Orthorhombic CuCoPtPd from first principles

CuCoPtPd was derived from FeCoPtNi (Pmmm; itself made from Ni3Fe by substitution) by replacing Ni by Pd, then replacing Fe by Cu.

We optimised the atoms and lattice with plane-wave PBEsol in VASP, keeping the symmetry. We then ran r2SCAN-L (VASP) on the result. For comparison we relaxed it with the machine-learned potential PET-OMat-S.

Computing times, on virtual CPUs of a shared AMD EPYC server
Method | k-points | One run
PBEsol (VASP) | 11×11×11 | not given
r2SCAN-L (VASP) | 11×11×11 | not given
r2SCAN (VASP) | 11×11×11 | not given
PET-OMat-S | n/a | under 1 s on 1 CPU
PBEsol+DMFT (w2dynamics) | 14×12×12 | 10 min on 8 CPUs
One run is the wall time to compute the 4-atom cell from scratch, at fixed geometry with those k-points, plus any analysis of its bands, orbitals and charges, which differs between methods. DMFT's k-points and times are for primitive cells, which can have fewer atoms, and one run covers its bands and all the iterations of its loop.

The anisotropy is the energy with the spins across an axis, as a mean over such directions, less that with them along it. Here that axis is the orthorhombic axis of 3.88 Å. It is the spin-orbit part alone, with no dipolar or shape energy, for a perfectly ordered crystal at 0 K, from the magnetic force theorem on a finer k-mesh than the one listed (in the first method, 17×17×18). In tests on 17 metals, PBEsol gave the measured sign for 16, but came within a factor of two for only 10. r2SCAN-L is an orbital-free form of r2SCAN, which takes the density's Laplacian in place of the kinetic energy density. Bulk CuCoPtPd was computed with parallel spins. At its relaxed geometry under PBEsol, the lower of two antiparallel starts ends about 25 meV per magnetic atom higher, and no other order was tried.

Method | Formation energy (eV/atom) | Spin moment per atom (μB) | Volume per atom (Å³) | Magnetocrystalline anisotropy (positive for an easy axis), in meV/atom
PBEsol | 0.004 | 0.66 | 13.03 | −0.731
PET-OMat-S | −0.014 | n/a | 13.62 | n/a
r2SCAN-L | n/a | 0.66 | n/a | n/a

It has no band gap in PBEsol, and the states at the Fermi level are mainly Co d. Dynamical mean-field theory (PBEsol+DMFT in w2dynamics; U = 7.3 eV and J = 0.88 eV on Co d; U = 5.1 eV and J = 0.7 eV on Pd d) describes the paramagnet at 600 K. Such results depend on U and J. The paramagnet is a bad metal, in which d electrons of Co scatter too strongly to form quasiparticles, so it has no mass enhancement. It has unscreened d moments of up to 1.8 μB.

At 0 K, PBEsol finds no imaginary vibration at the zone centre.

The crystal is orthorhombic (Pmmm). Its primitive cell in POSCAR format:
CuCoPtPd
1.0
3.8812 0 0
0 3.8064 0
0 0 3.5293
Cu Co Pd Pt
1 1 1 1
Direct
0 0 0
0.5 0.5 0
0 0.5 0.5
0.5 0 0.5